Relaxed structures: MgHgSi2P4

In MgHgSi2P4, every Mg atom was replaced by Zn, Cd or Pb. Each began in the structure of MgHgSi2P4, and the atoms and the lattice relaxed within its symmetry.

MgHgSi2P4 (I-4), relaxed in PBEsol:
{"group": "I-4", "cell": {"a": 5.649, "c": 10.411}, "sites": [["Hg", "2d", 0, 0.5, 0.75], ["Mg", "2a", 0, 0, 0], ["P", "8g", 0.2083, 0.2522, 0.3764], ["Si", "2b", 0, 0, 0.5], ["Si", "2c", 0, 0.5, 0.25]]}

ZnHgSi2P4 (I-4), relaxed in PBEsol:
{"group": "I-4", "cell": {"a": 5.476, "c": 10.536}, "sites": [["Hg", "2d", 0, 0.5, 0.75], ["P", "8g", 0.222, 0.2619, 0.3804], ["Si", "2b", 0, 0, 0.5], ["Si", "2c", 0, 0.5, 0.25], ["Zn", "2a", 0, 0, 0]]}

CdHgSi2P4 (I-4), held on the lattice of MgHgSi2P4, relaxed in PBEsol:
{"group": "I-4", "cell": {"a": 5.649, "c": 10.411}, "sites": [["Cd", "2a", 0, 0, 0], ["Hg", "2d", 0, 0.5, 0.75], ["P", "8g", 0.208, 0.2503, 0.3752], ["Si", "2b", 0, 0, 0.5], ["Si", "2c", 0, 0.5, 0.25]]}
